Relaxed structures: Ti2TaVC4

In Ti2TaVC4, every V atom was replaced by Mo or W. Each began in the structure of Ti2TaVC4, and the atoms and the lattice relaxed within its symmetry.

Ti2TaVC4 (P2/m), relaxed in optB88-vdW (VASP):
{"group": "P2/m", "cell": {"a": 5.298, "b": 3.07, "c": 5.318, "beta": 109.42}, "sites": [["C", "2m", 0.2563, 0, 0.7512], ["C", "2n", 0.2573, 0.5, 0.2537], ["Ta", "1f", 0, 0.5, 0.5], ["Ti", "1a", 0, 0, 0], ["Ti", "1e", 0.5, 0.5, 0], ["V", "1g", 0.5, 0, 0.5]]}

Ti2TaVC4 (P2/m), relaxed in r2SCAN (our DFT code):
{"group": "P2/m", "cell": {"a": 5.28, "b": 3.061, "c": 5.3, "beta": 109.4}, "sites": [["C", "2m", 0.2558, 0, 0.7505], ["C", "2n", 0.2573, 0.5, 0.2542], ["Ta", "1f", 0, 0.5, 0.5], ["Ti", "1a", 0, 0, 0], ["Ti", "1e", 0.5, 0.5, 0], ["V", "1g", 0.5, 0, 0.5]]}

Ti2TaMoC4 (P2/m), relaxed in optB88-vdW (VASP):
{"group": "P2/m", "cell": {"a": 5.362, "b": 3.09, "c": 5.379, "beta": 109.43}, "sites": [["C", "2m", 0.252, 0, 0.7549], ["C", "2n", 0.2503, 0.5, 0.2468], ["Mo", "1g", 0.5, 0, 0.5], ["Ta", "1f", 0, 0.5, 0.5], ["Ti", "1a", 0, 0, 0], ["Ti", "1e", 0.5, 0.5, 0]]}

Ti2TaMoC4 (P2/m), relaxed in r2SCAN (our DFT code):
{"group": "P2/m", "cell": {"a": 5.345, "b": 3.08, "c": 5.363, "beta": 109.44}, "sites": [["C", "2m", 0.2513, 0, 0.7543], ["C", "2n", 0.2501, 0.5, 0.2472], ["Mo", "1g", 0.5, 0, 0.5], ["Ta", "1f", 0, 0.5, 0.5], ["Ti", "1a", 0, 0, 0], ["Ti", "1e", 0.5, 0.5, 0]]}

Ti2TaWC4 (P2/m), relaxed in optB88-vdW (VASP):
{"group": "P2/m", "cell": {"a": 5.365, "b": 3.094, "c": 5.375, "beta": 109.37}, "sites": [["C", "2m", 0.2531, 0, 0.7539], ["C", "2n", 0.2515, 0.5, 0.2478], ["Ta", "1f", 0, 0.5, 0.5], ["Ti", "1a", 0, 0, 0], ["Ti", "1e", 0.5, 0.5, 0], ["W", "1g", 0.5, 0, 0.5]]}

Ti2TaWC4 (P2/m), relaxed in r2SCAN (our DFT code):
{"group": "P2/m", "cell": {"a": 5.344, "b": 3.083, "c": 5.357, "beta": 109.37}, "sites": [["C", "2m", 0.2529, 0, 0.753], ["C", "2n", 0.2521, 0.5, 0.2489], ["Ta", "1f", 0, 0.5, 0.5], ["Ti", "1a", 0, 0, 0], ["Ti", "1e", 0.5, 0.5, 0], ["W", "1g", 0.5, 0, 0.5]]}
